Relaxed structures: TiTaAlC

In TiTaAlC, one Al atom in 8 was replaced by Si, Zn or Ga. All runs used one cell of 32 atoms, in which the atoms and the lattice relaxed.

Si substituting for Al in TiTaAlC (P-3m1), 1 in 8, relaxed in PBE:
{"group": "P3m1", "cell": {"a": 6.159, "c": 13.742}, "sites": [["Al", "1c", "2/3", "1/3", 0.2459], ["Al", "3d", 0.167, 0.334, 0.2459], ["Al", "3d", 0.5032, 0.0064, 0.7548], ["C", "1b", "1/3", "2/3", 0.5027], ["C", "1b", "1/3", "2/3", 0.9973], ["C", "3d", 0.3323, 0.1662, 0.5015], ["C", "3d", 0.3325, 0.1662, 0.9985], ["Si", "1a", 0, 0, 0.7529], ["Ta", "1a", 0, 0, 0.41], ["Ta", "1c", "2/3", "1/3", 0.5917], ["Ta", "3d", 0.0007, 0.5004, 0.4105], ["Ta", "3d", 0.1657, 0.3315, 0.5945], ["Ti", "1a", 0, 0, 0.0815], ["Ti", "1c", "2/3", "1/3", 0.9163], ["Ti", "3d", 0.0012, 0.5006, 0.0812], ["Ti", "3d", 0.1658, 0.3315, 0.9137]]}

Zn substituting for Al in TiTaAlC (P-3m1), 1 in 8, relaxed in PBE:
{"group": "P3m1", "cell": {"a": 6.163, "c": 13.856}, "sites": [["Al", "1c", "2/3", "1/3", 0.2455], ["Al", "3d", 0.0003, 0.5001, 0.7541], ["Al", "3d", 0.1666, 0.3332, 0.2455], ["C", "1b", "1/3", "2/3", 0.5009], ["C", "1b", "1/3", "2/3", 0.9994], ["C", "3d", 0.3333, 0.1666, 0.9997], ["C", "3d", 0.3335, 0.1667, 0.5001], ["Ta", "1a", 0, 0, 0.4094], ["Ta", "1c", "2/3", "1/3", 0.5907], ["Ta", "3d", 0.0002, 0.5001, 0.4095], ["Ta", "3d", 0.1663, 0.3325, 0.5904], ["Ti", "1a", 0, 0, 0.0826], ["Ti", "1c", "2/3", "1/3", 0.9181], ["Ti", "3d", 0.0002, 0.5001, 0.0826], ["Ti", "3d", 0.1664, 0.3328, 0.9175], ["Zn", "1a", 0, 0, 0.7555]]}

Ga substituting for Al in TiTaAlC (P-3m1), 1 in 8, relaxed in PBE:
{"group": "P3m1", "cell": {"a": 6.163, "c": 13.827}, "sites": [["Al", "1c", "2/3", "1/3", 0.2458], ["Al", "3d", 0.1667, 0.3333, 0.2458], ["Al", "3d", 0.5005, 0.001, 0.7542], ["C", "1b", "1/3", "2/3", 0.5008], ["C", "1b", "1/3", "2/3", 0.9995], ["C", "3d", 0.3331, 0.1665, 0.5004], ["C", "3d", 0.3331, 0.1665, 0.9994], ["Ga", "1a", 0, 0, 0.7554], ["Ta", "1a", 0, 0, 0.4092], ["Ta", "1c", "2/3", "1/3", 0.5911], ["Ta", "3d", 0.0003, 0.5002, 0.4094], ["Ta", "3d", 0.1665, 0.3329, 0.5916], ["Ti", "1a", 0, 0, 0.0822], ["Ti", "1c", "2/3", "1/3", 0.9174], ["Ti", "3d", 0.0002, 0.5001, 0.0822], ["Ti", "3d", 0.1667, 0.3334, 0.9167]]}
